Relaxed structures: Cu3S2Se

A uniaxial stress strained Cu3S2Se along [0001]. Positive strain is tensile. The atoms and the rest of the lattice relaxed, so that the only stress is the imposed one.

Cu3S2Se (P-6m2), unstable to distortion according to a learned potential, relaxed in PBEsol (Quantum ESPRESSO) (doubtful):
{"group": "P-6m2", "cell": {"a": 3.791, "c": 16.546}, "sites": [["Cu", "1d", "1/3", "2/3", 0.5], ["Cu", "1e", "2/3", "1/3", 0], ["Cu", "2h", "1/3", "2/3", 0.1396], ["Cu", "2i", "2/3", "1/3", 0.3633], ["S", "1c", "1/3", "2/3", 0], ["S", "1f", "2/3", "1/3", 0.5], ["S", "2g", 0, 0, 0.1782], ["Se", "2g", 0, 0, 0.3143]]}

Cu3S2Se (P-6m2), -2.4% uniaxial strain along [0001], relaxed in PBEsol (Quantum ESPRESSO) (doubtful):
{"group": "P-6m2", "cell": {"a": 3.81, "c": 16.159}, "sites": [["Cu", "1d", "1/3", "2/3", 0.5], ["Cu", "1e", "2/3", "1/3", 0], ["Cu", "2h", "1/3", "2/3", 0.141], ["Cu", "2i", "2/3", "1/3", 0.3616], ["S", "1c", "1/3", "2/3", 0], ["S", "1f", "2/3", "1/3", 0.5], ["S", "2g", 0, 0, 0.1771], ["Se", "2g", 0, 0, 0.3155]]}

Cu3S2Se (P-6m2), -1.2% uniaxial strain along [0001], relaxed in PBEsol (Quantum ESPRESSO) (doubtful):
{"group": "P-6m2", "cell": {"a": 3.801, "c": 16.357}, "sites": [["Cu", "1d", "1/3", "2/3", 0.5], ["Cu", "1e", "2/3", "1/3", 0], ["Cu", "2h", "1/3", "2/3", 0.1403], ["Cu", "2i", "2/3", "1/3", 0.3624], ["S", "1c", "1/3", "2/3", 0], ["S", "1f", "2/3", "1/3", 0.5], ["S", "2g", 0, 0, 0.1777], ["Se", "2g", 0, 0, 0.3149]]}

Cu3S2Se (P-6m2), +1.2% uniaxial strain along [0001], relaxed in PBEsol (Quantum ESPRESSO) (doubtful):
{"group": "P-6m2", "cell": {"a": 3.784, "c": 16.755}, "sites": [["Cu", "1d", "1/3", "2/3", 0.5], ["Cu", "1e", "2/3", "1/3", 0], ["Cu", "2h", "1/3", "2/3", 0.1391], ["Cu", "2i", "2/3", "1/3", 0.3641], ["S", "1c", "1/3", "2/3", 0], ["S", "1f", "2/3", "1/3", 0.5], ["S", "2g", 0, 0, 0.1788], ["Se", "2g", 0, 0, 0.3137]]}

Cu3S2Se (P-6m2), +2.4% uniaxial strain along [0001], relaxed in PBEsol (Quantum ESPRESSO) (doubtful):
{"group": "P-6m2", "cell": {"a": 3.78, "c": 16.953}, "sites": [["Cu", "1d", "1/3", "2/3", 0.5], ["Cu", "1e", "2/3", "1/3", 0], ["Cu", "2h", "1/3", "2/3", 0.1388], ["Cu", "2i", "2/3", "1/3", 0.3647], ["S", "1c", "1/3", "2/3", 0], ["S", "1f", "2/3", "1/3", 0.5], ["S", "2g", 0, 0, 0.1794], ["Se", "2g", 0, 0, 0.3133]]}

Cu3S2Se (P-6m2), +2.4% uniaxial strain along [0001], other dimensions held, relaxed in PBEsol (Quantum ESPRESSO) (doubtful):
{"group": "P-6m2", "cell": {"a": 3.793, "c": 16.953}, "sites": [["Cu", "1d", "1/3", "2/3", 0.5], ["Cu", "1e", "2/3", "1/3", 0], ["Cu", "2h", "1/3", "2/3", 0.139], ["Cu", "2i", "2/3", "1/3", 0.3644], ["S", "1c", "1/3", "2/3", 0], ["S", "1f", "2/3", "1/3", 0.5], ["S", "2g", 0, 0, 0.1794], ["Se", "2g", 0, 0, 0.3134]]}
